Relaxed structures: GeSb4Te7

Biaxial strain was applied to GeSb4Te7 in the (0001) plane. Positive strain is tensile. Indices refer to the conventional cell of the ordered crystal (P-3m1). The atoms and the rest of the lattice relaxed, so that the only stress is the imposed one.

GeSb4Te7 (P-3m1), -0.5% biaxial strain in the (0001) plane, relaxed in rev-vdW-DF2 (VASP):
{"group": "P-3m1", "cell": {"a": 4.283, "c": 23.779}, "sites": [["Ge", "1b", 0, 0, 0.5], ["Sb", "2d", "1/3", "2/3", 0.0839], ["Sb", "2d", "1/3", "2/3", 0.3442], ["Te", "1a", 0, 0, 0], ["Te", "2c", 0, 0, 0.2714], ["Te", "2d", "1/3", "2/3", 0.5712], ["Te", "2d", "1/3", "2/3", 0.843]]}

GeSb4Te7 (P-3m1), +0.5% biaxial strain in the (0001) plane, relaxed in rev-vdW-DF2 (VASP):
{"group": "P-3m1", "cell": {"a": 4.326, "c": 23.525}, "sites": [["Ge", "1b", 0, 0, 0.5], ["Sb", "2d", "1/3", "2/3", 0.0841], ["Sb", "2d", "1/3", "2/3", 0.3438], ["Te", "1a", 0, 0, 0], ["Te", "2c", 0, 0, 0.271], ["Te", "2d", "1/3", "2/3", 0.5714], ["Te", "2d", "1/3", "2/3", 0.8428]]}

GeSb4Te7 (P-3m1), +1% biaxial strain in the (0001) plane, other dimensions held, relaxed in rev-vdW-DF2 (VASP):
{"group": "P-3m1", "cell": {"a": 4.347, "c": 23.65}, "sites": [["Ge", "1b", 0, 0, 0.5], ["Sb", "2d", "1/3", "2/3", 0.0837], ["Sb", "2d", "1/3", "2/3", 0.3444], ["Te", "1a", 0, 0, 0], ["Te", "2c", 0, 0, 0.2722], ["Te", "2d", "1/3", "2/3", 0.5712], ["Te", "2d", "1/3", "2/3", 0.8438]]}
